Relaxed structures: BiRhF6

In BiRhF6, every Bi atom was replaced by As or Sb. Each began in the structure of BiRhF6, and the atoms and the lattice relaxed within its symmetry.

BiRhF6 (R-3), relaxed in HSE06 (VASP) (doubtful: two programs disagree under PBEsol):
{"group": "R-3", "cell": {"a": 5.533, "c": 14.689}, "sites": [["Bi", "3a", 0, 0, 0], ["F", "18f", 0.0279, 0.3941, 0.2448], ["Rh", "3b", 0, 0, 0.5]]}

BiRhF6 (R-3), relaxed in r2SCAN (VASP) (doubtful: two programs disagree under PBEsol):
{"group": "R-3", "cell": {"a": 5.206, "c": 14.955}, "sites": [["Bi", "3a", 0, 0, 0], ["F", "18f", 0.0131, 0.6998, 0.4215], ["Rh", "3b", 0, 0, 0.5]]}

BiRhF6 (R-3), relaxed in MS-PBEl (VASP):
{"group": "R-3", "cell": {"a": 5.547, "c": 14.827}, "sites": [["Bi", "3a", 0, 0, 0], ["F", "18f", 0.0262, 0.7206, 0.5784], ["Rh", "3b", 0, 0, 0.5]]}

AsRhF6 (R-3), relaxed in HSE06 (VASP):
{"group": "R-3", "cell": {"a": 5.299, "c": 13.882}, "sites": [["As", "3a", 0, 0, 0], ["F", "18f", 0.0047, 0.6124, 0.2492], ["Rh", "3b", 0, 0, 0.5]]}

AsRhF6 (R-3), relaxed in PBEsol (ABINIT):
{"group": "R-3", "cell": {"a": 5.142, "c": 13.916}, "sites": [["As", "3a", 0, 0, 0], ["F", "18f", 0.0065, 0.368, 0.2493], ["Rh", "3b", 0, 0, 0.5]]}

AsRhF6 (R-3), relaxed in r2SCAN (VASP):
{"group": "R-3", "cell": {"a": 5.059, "c": 14.083}, "sites": [["As", "3a", 0, 0, 0], ["F", "18f", 0.0049, 0.3569, 0.2494], ["Rh", "3b", 0, 0, 0.5]]}

AsRhF6 (R-3), relaxed in MS-PBEl (VASP):
{"group": "R-3", "cell": {"a": 5.323, "c": 14.02}, "sites": [["As", "3a", 0, 0, 0], ["F", "18f", 0.0042, 0.6185, 0.2495], ["Rh", "3b", 0, 0, 0.5]]}

SbRhF6 (R-3), relaxed in HSE06 (VASP):
{"group": "R-3", "cell": {"a": 5.595, "c": 14.391}, "sites": [["F", "18f", 0.0173, 0.6009, 0.2464], ["Rh", "3b", 0, 0, 0.5], ["Sb", "3a", 0, 0, 0]]}

SbRhF6 (R-3), relaxed in PBEsol (ABINIT):
{"group": "R-3", "cell": {"a": 5.356, "c": 14.475}, "sites": [["F", "18f", 0.0213, 0.6418, 0.2465], ["Rh", "3b", 0, 0, 0.5], ["Sb", "3a", 0, 0, 0]]}

SbRhF6 (R-3), relaxed in r2SCAN (VASP) (doubtful: it relaxed to a cell whose proportions differ from the given one's by over 8%):
{"group": "R-3", "cell": {"a": 5.206, "c": 14.718}, "sites": [["F", "18f", 0.0104, 0.3141, 0.5799], ["Rh", "3b", 0, 0, 0.5], ["Sb", "3a", 0, 0, 0]]}

SbRhF6 (R-3), relaxed in MS-PBEl (VASP):
{"group": "R-3", "cell": {"a": 5.606, "c": 14.504}, "sites": [["F", "18f", 0.0159, 0.6078, 0.2469], ["Rh", "3b", 0, 0, 0.5], ["Sb", "3a", 0, 0, 0]]}
